Relaxed structures: C18H10Cl2O2S2

Hydrostatic pressure was applied to C18H10Cl2O2S2. The atoms and the lattice relaxed at each pressure.

C18H10Cl2O2S2 (P-1), at 0.5 GPa, relaxed in HSE06+D3 (VASP):
{"group": "P-1", "cell": {"a": 3.868, "b": 8.749, "c": 11.172, "alpha": 95.47, "beta": 93.64, "gamma": 90.06}, "sites": [["C", "2i", 0.089, 0.03, 0.0508], ["C", "2i", 0.1695, 0.1968, 0.0734], ["C", "2i", 0.311, 0.761, 0.5847], ["C", "2i", 0.3543, 0.6265, 0.6406], ["C", "2i", 0.3614, 0.2281, 0.1898], ["C", "2i", 0.4099, 0.0942, 0.2478], ["C", "2i", 0.4215, 0.903, 0.6391], ["C", "2i", 0.4545, 0.5132, 0.1819], ["C", "2i", 0.485, 0.3704, 0.2444], ["Cl", "2i", 0.1157, 0.7511, 0.4415], ["H", "2i", 0.1866, 0.5379, 0.1546], ["H", "2i", 0.258, 0.519, 0.5947], ["H", "2i", 0.3763, 0.0063, 0.5948], ["H", "2i", 0.4078, 0.4987, 0.9007], ["H", "2i", 0.4362, 0.3889, 0.7607], ["O", "2i", 0.0744, 0.2875, 0.0013], ["S", "2i", 0.2421, 0.9268, 0.1666]]}

C18H10Cl2O2S2 (P-1), at 0.5 GPa, relaxed in rVV10 (our DFT code):
{"group": "P-1", "cell": {"a": 3.768, "b": 8.659, "c": 11.126, "alpha": 84.74, "beta": 87.79, "gamma": 89.81}, "sites": [["C", "2i", 0.0903, 0.0303, 0.949], ["C", "2i", 0.1713, 0.1992, 0.9252], ["C", "2i", 0.3096, 0.761, 0.4183], ["C", "2i", 0.3524, 0.6236, 0.3624], ["C", "2i", 0.3643, 0.2292, 0.8086], ["C", "2i", 0.4135, 0.0926, 0.7501], ["C", "2i", 0.418, 0.9056, 0.3636], ["C", "2i", 0.4609, 0.5189, 0.8174], ["C", "2i", 0.4882, 0.3738, 0.7537], ["Cl", "2i", 0.1148, 0.752, 0.5644], ["H", "2i", 0.1855, 0.5459, 0.8435], ["H", "2i", 0.2567, 0.5145, 0.4084], ["H", "2i", 0.3709, 0.011, 0.4078], ["H", "2i", 0.3961, 0.4943, 0.0981], ["H", "2i", 0.4255, 0.382, 0.2395], ["O", "2i", 0.0746, 0.2934, 0.9973], ["S", "2i", 0.2446, 0.9213, 0.8329]]}

C18H10Cl2O2S2 (P-1), at 0.5 GPa, relaxed in r2SCAN+D3(BJ) (our DFT code):
{"group": "P-1", "cell": {"a": 3.762, "b": 8.66, "c": 11.124, "alpha": 84.44, "beta": 87.94, "gamma": 89.77}, "sites": [["C", "2i", 0.0894, 0.0301, 0.9492], ["C", "2i", 0.1706, 0.1987, 0.9256], ["C", "2i", 0.3153, 0.7612, 0.416], ["C", "2i", 0.3564, 0.6246, 0.3606], ["C", "2i", 0.3621, 0.2286, 0.8095], ["C", "2i", 0.4096, 0.093, 0.7516], ["C", "2i", 0.4239, 0.905, 0.3615], ["C", "2i", 0.4587, 0.5163, 0.8178], ["C", "2i", 0.4857, 0.3724, 0.7547], ["Cl", "2i", 0.1226, 0.7519, 0.5606], ["H", "2i", 0.1842, 0.5443, 0.8417], ["H", "2i", 0.2605, 0.5163, 0.4067], ["H", "2i", 0.3787, 0.0095, 0.4055], ["H", "2i", 0.4045, 0.4987, 0.097], ["H", "2i", 0.4228, 0.3857, 0.2378], ["O", "2i", 0.0755, 0.2915, 0.9967], ["S", "2i", 0.2419, 0.9233, 0.834]]}

C18H10Cl2O2S2 (P-1), at 0.5 GPa, relaxed in r2SCAN+D4 (our DFT code):
{"group": "P-1", "cell": {"a": 3.775, "b": 8.685, "c": 11.136, "alpha": 84.49, "beta": 87.86, "gamma": 90.0}, "sites": [["C", "2i", 0.0896, 0.0301, 0.9493], ["C", "2i", 0.1708, 0.1981, 0.9257], ["C", "2i", 0.3144, 0.7617, 0.4152], ["C", "2i", 0.356, 0.6255, 0.36], ["C", "2i", 0.3623, 0.2281, 0.8098], ["C", "2i", 0.4103, 0.0929, 0.7521], ["C", "2i", 0.423, 0.9051, 0.3608], ["C", "2i", 0.4567, 0.5153, 0.8177], ["C", "2i", 0.4856, 0.3716, 0.755], ["Cl", "2i", 0.1217, 0.7523, 0.5596], ["H", "2i", 0.1824, 0.5426, 0.8409], ["H", "2i", 0.2604, 0.5174, 0.4062], ["H", "2i", 0.3781, 0.0093, 0.4047], ["H", "2i", 0.4086, 0.4986, 0.097], ["H", "2i", 0.425, 0.3869, 0.2381], ["O", "2i", 0.0759, 0.2906, 0.9968], ["S", "2i", 0.2423, 0.9236, 0.8343]]}

C18H10Cl2O2S2 (P-1), at 1 GPa, relaxed in r2SCAN+D4 (our DFT code):
{"group": "P-1", "cell": {"a": 3.721, "b": 8.61, "c": 11.075, "alpha": 84.41, "beta": 88.14, "gamma": 89.6}, "sites": [["C", "2i", 0.09, 0.0301, 0.949], ["C", "2i", 0.1715, 0.1992, 0.9254], ["C", "2i", 0.3142, 0.7609, 0.4175], ["C", "2i", 0.3549, 0.6236, 0.362], ["C", "2i", 0.3635, 0.2291, 0.8089], ["C", "2i", 0.4107, 0.0927, 0.7508], ["C", "2i", 0.4225, 0.9054, 0.3627], ["C", "2i", 0.4622, 0.5179, 0.8175], ["C", "2i", 0.4878, 0.3735, 0.7539], ["Cl", "2i", 0.1226, 0.7517, 0.5627], ["H", "2i", 0.185, 0.5475, 0.8405], ["H", "2i", 0.2586, 0.5148, 0.4083], ["H", "2i", 0.3765, 0.0105, 0.4067], ["H", "2i", 0.4017, 0.4984, 0.0964], ["H", "2i", 0.4152, 0.384, 0.2377], ["O", "2i", 0.0759, 0.2927, 0.9967], ["S", "2i", 0.2426, 0.9225, 0.8336]]}
